Relaxed structures: CoPdNi

The amount of Au in CoPdNi was varied, by putting it in place of one Pd atom (site 1 of 4) in cells of 36 and 12 atoms. In each cell the atoms and the lattice relaxed.

CoPdNi (P3m1), spin-polarized, relaxed in r2SCAN:
{"group": "P3m1", "cell": {"a": 2.608, "c": 25.033}, "sites": [["Co", "1a", 0, 0, 0.1293], ["Co", "1a", 0, 0, 0.4552], ["Co", "1a", 0, 0, 0.9551], ["Co", "1c", "2/3", "1/3", 0.2047], ["Ni", "1a", 0, 0, 0.8013], ["Ni", "1c", "2/3", "1/3", 0.3786], ["Ni", "1c", "2/3", "1/3", 0.5314], ["Ni", "1c", "2/3", "1/3", 0.8783], ["Pd", "1a", 0, 0, 0.2912], ["Pd", "1a", 0, 0, 0.6178], ["Pd", "1c", "2/3", "1/3", 0.0422], ["Pd", "1c", "2/3", "1/3", 0.7149]]}

Au substituting for Pd (site 1 of 4) in CoPdNi (P3m1), 8.33% Au, spin-polarized, relaxed in r2SCAN:
{"group": "P31m", "cell": {"a": 4.529, "c": 25.096}, "sites": [["Au", "1a", 0, 0, 0.0424], ["Co", "1a", 0, 0, 0.2059], ["Co", "2b", "1/3", "2/3", 0.2061], ["Co", "3c", 0, 0.6621, 0.9538], ["Co", "3c", 0, 0.6644, 0.1311], ["Co", "3c", 0, 0.6667, 0.4555], ["Ni", "1a", 0, 0, 0.3792], ["Ni", "1a", 0, 0, 0.5312], ["Ni", "1a", 0, 0, 0.8777], ["Ni", "2b", "1/3", "2/3", 0.3792], ["Ni", "2b", "1/3", "2/3", 0.5312], ["Ni", "2b", "1/3", "2/3", 0.8763], ["Ni", "3c", 0, 0.6761, 0.8001], ["Pd", "1a", 0, 0, 0.7135], ["Pd", "2b", "1/3", "2/3", 0.0427], ["Pd", "2b", "1/3", "2/3", 0.7146], ["Pd", "3c", 0, 0.6664, 0.6173], ["Pd", "3c", 0, 0.6667, 0.2922]]}

Au substituting for Pd (site 1 of 4) in CoPdNi (P3m1), 8.33% Au, spin-polarized, relaxed in PBEsol:
{"group": "P31m", "cell": {"a": 4.503, "c": 24.818}, "sites": [["Au", "1a", 0, 0, 0.0422], ["Co", "1a", 0, 0, 0.2055], ["Co", "2b", "1/3", "2/3", 0.2056], ["Co", "3c", 0, 0.6642, 0.9536], ["Co", "3c", 0, 0.665, 0.1308], ["Co", "3c", 0, 0.6667, 0.4554], ["Ni", "1a", 0, 0, 0.3792], ["Ni", "1a", 0, 0, 0.5313], ["Ni", "1a", 0, 0, 0.878], ["Ni", "2b", "1/3", "2/3", 0.3792], ["Ni", "2b", "1/3", "2/3", 0.5313], ["Ni", "2b", "1/3", "2/3", 0.8777], ["Ni", "3c", 0, 0.667, 0.8003], ["Pd", "1a", 0, 0, 0.7142], ["Pd", "2b", "1/3", "2/3", 0.0421], ["Pd", "2b", "1/3", "2/3", 0.7143], ["Pd", "3c", 0, 0.6667, 0.6178], ["Pd", "3c", 0, 0.6667, 0.2919]]}

Au substituting for Pd (site 1 of 4) in CoPdNi (P3m1), 25% Au, spin-polarized, relaxed in r2SCAN (doubtful):
12
Lattice="2.6364 0 0 -1.3182 2.2832 0 0 0 25.0779" pbc="T T T"
Au 0 1.522 1.049
Co 1.318 0.761 3.368
Co 0 1.522 5.227
Pd 1.318 0.761 7.38
Ni 0 1.522 9.549
Co 1.318 0.761 11.448
Ni 0 1.522 13.333
Pd 1.318 0.761 15.483
Pd 0 1.522 17.892
Ni 1.318 0.761 19.995
Ni 0 1.522 21.936
Co 1.318 0.761 23.807

Au substituting for Pd (site 1 of 4) in CoPdNi (P3m1), 25% Au, spin-polarized, relaxed in PBEsol:
12
Lattice="2.6134 0 0 -1.3067 2.2633 0 0 0 24.9149" pbc="T T T"
Au 0 1.509 1.048
Co 1.307 0.754 3.346
Co 0 1.509 5.188
Pd 1.307 0.754 7.324
Ni 0 1.509 9.483
Co 1.307 0.754 11.367
Ni 0 1.509 13.242
Pd 1.307 0.754 15.379
Pd 0 1.509 17.76
Ni 1.307 0.754 19.883
Ni 0 1.509 21.801
Co 1.307 0.754 23.668

Au substituting for Pd (site 1 of 4) in CoPdNi (P3m1), 25% Au, spin-polarized, relaxed in HSE06:
12
Lattice="2.7104 0 0 -1.3552 2.3472 0 0 0 25.3589" pbc="T T T"
Au 0 1.565 1.06
Co 1.355 0.782 3.386
Co 0 1.565 5.287
Pd 1.355 0.782 7.429
Ni 0 1.565 9.606
Co 1.355 0.782 11.597
Ni 0 1.565 13.581
Pd 1.355 0.782 15.722
Pd 0 1.565 18.097
Ni 1.355 0.782 20.118
Ni 0 1.565 22.162
Co 1.355 0.782 24.109
